Tetragonal BaZnBiSb from first principles

The starting structure is a calculated one, made by putting other elements into a structure from the Materials Project or the Crystallography Open Database and relaxing it with the learned potential PET-OMat.

Structure relaxed by PBEsol in a DFT program. Also run on that structure: the hybrid HSE06. Relaxed separately: the machine-learned potential PET-OMAD-S and r2SCAN.

Computing times, on virtual CPUs of a shared AMD EPYC server
Method | k-points | One run
PBEsol | 7×7×7 | 53 s on 1 CPU
r2SCAN | 7×7×7 | 35 s on 1 CPU
HISS | 7×7×7 | 43 s on 12 CPUs
HSE06 | 7×7×7 | 41 s on 12 CPUs
PET-OMAD-S | n/a | under 1 s on 1 CPU
One run is the wall time to compute the 8-atom cell from scratch, at fixed geometry with those k-points, plus any analysis of its bands, orbitals and charges, which differs between methods.

PBEsol: This metal's phonons change too much with the k-mesh or smearing to give. HSE06 tends to make a metal's bands too wide and its moments too large, so a GGA is often nearer to measurement. The density of states is a broadened average over interpolated bands, and can be 20% or more from the value at the Fermi level itself.

The crystal is tetragonal (I4/mmm). Its primitive cell in extended XYZ format, in Å:
8
Lattice="0 -4.5319 0 -4.5319 0 0 2.266 -2.266 -11.6202" pbc="T T T"
Zn -2.266 -4.532 -5.81
Zn 0 -2.266 -5.81
Sb -2.266 -2.266 -4.241
Sb 0 -4.532 -7.379
Ba -2.266 -2.266 -8.755
Ba 0 -4.532 -2.865
Bi 0 -2.266 0
Bi -2.266 0 0

Property | PBEsol | HSE06 | PET-OMAD-S | r2SCAN
Formation energy (eV/atom) | −0.601 | n/a | −0.591 | −0.706
Volume per atom (Å³) | 29.83 | n/a | 30.04 | 31.43
Bulk modulus (GPa) | 40 | n/a | 35 | 39
Density of states at E_F (states/eV per atom) | 0.20 | 0.13 | n/a | 0.18
Shear modulus (GPa) | 23 | n/a | 21 | 22
Debye temperature from elasticity (K) | 189 | n/a | 178 | 186

It has no band gap in PBEsol, and the states at the Fermi level are mainly Bi p. It has none in HISS or HSE06 either.

At 0 K, PBEsol finds it unstable, with imaginary vibration at the zone centre (down to 67i cm⁻¹).